Relaxed structures: Nb3WSi8

One point defect at a time was put into Nb3WSi8: Si vacancy (site 1 of 3); Si vacancy (site 3 of 3); Nb vacancy (site 1 of 2). The perfect cell has 36 atoms. Its lattice was held, and the atoms relaxed.

A neutral Si vacancy (site 1 of 3) in Nb3WSi8 (Immm), 36-atom cell, relaxed in PBE:
{"group": "Imm2", "cell": {"a": 9.25, "b": 13.869, "c": 8.146}, "sites": [["Nb", "2a", 0, 0, 0.7466], ["Nb", "4c", 0.2451, 0, 0.2474], ["Nb", "4d", 0, 0.3345, 0.7502], ["Nb", "8e", 0.2485, 0.1658, 0.7497], ["Si", "2a", 0, 0, 0.4134], ["Si", "2b", 0, 0.5, 0.5834], ["Si", "2b", 0, 0.5, 0.9168], ["Si", "4c", 0.241, 0.5, 0.414], ["Si", "4c", 0.25, 0, 0.5794], ["Si", "4d", 0, 0.168, 0.5821], ["Si", "4d", 0, 0.1701, 0.9207], ["Si", "4d", 0, 0.3343, 0.4178], ["Si", "4d", 0, 0.3352, 0.0831], ["Si", "8e", 0.2425, 0.1644, 0.0844], ["Si", "8e", 0.248, 0.1675, 0.4179], ["W", "2b", 0, 0.5, 0.2484], ["W", "4d", 0, 0.1737, 0.2549]]}

A neutral Si vacancy (site 3 of 3) in Nb3WSi8 (Immm), 36-atom cell, relaxed in PBE:
35
Lattice="0 0 -8.1457 6.5407 6.5407 0 8.1736 -1.6329 4.0728" pbc="T T T"
Nb 6.539 6.539 -8.131
Si 1.667 1.667 -6.751
Si 4.872 4.872 -6.811
Si 6.536 3.315 -5.46
Si 3.202 0.022 -5.41
Si 3.274 3.274 -5.444
Nb 8.168 1.63 -4.071
Nb 4.902 1.651 -4.078
Nb 4.916 4.916 -4.086
Nb 8.147 4.916 -4.086
W 11.432 4.905 -4.088
W 1.688 1.688 -4.027
Si 0.024 0.024 -2.69
Si 3.274 0 -2.714
Si 6.474 0.012 -2.73
Si 3.264 3.264 -2.707
Si 6.543 3.262 -2.687
Si 9.814 3.287 -2.716
Si 1.629 1.629 -1.365
Si 4.913 1.645 -1.361
Si 4.914 4.914 -1.354
Si 8.16 4.892 -1.36
Si 11.489 4.903 -1.388
Si 8.195 1.569 -1.337
Nb 3.263 -0.005 0.002
Nb 6.549 -0.027 -0.013
Nb 3.267 3.267 -0.004
W 6.538 3.259 -0.015
Nb 9.825 3.269 -0.005
Si 8.185 4.841 1.343
Si 4.92 1.64 1.357
Si 8.174 1.641 1.358
Si 11.435 4.91 1.385
Si 6.525 -0.014 2.713
Si 9.818 3.28 2.712

A neutral Nb vacancy (site 1 of 2) in Nb3WSi8 (Immm), 36-atom cell, relaxed in PBE:
{"group": "Imm2", "cell": {"a": 8.146, "b": 13.869, "c": 9.25}, "sites": [["Nb", "2a", 0, 0, 0.4974], ["Nb", "2b", 0, 0.5, 0.2502], ["Nb", "4d", 0, 0.1664, 0.2518], ["Nb", "4d", 0, 0.3313, 0.0009], ["Nb", "4d", 0, 0.3349, 0.5002], ["Si", "4c", 0.1607, 0.5, 0.5023], ["Si", "4c", 0.1614, 0, 0.757], ["Si", "4c", 0.1665, 0.5, 0.9974], ["Si", "4c", 0.1682, 0, 0.2417], ["Si", "8e", 0.1626, 0.1579, 0.9986], ["Si", "8e", 0.1661, 0.3316, 0.7516], ["Si", "8e", 0.1688, 0.1681, 0.5018], ["Si", "8e", 0.1692, 0.3319, 0.2488], ["W", "2b", 0, 0.5, 0.7491], ["W", "4d", 0, 0.1661, 0.7486]]}
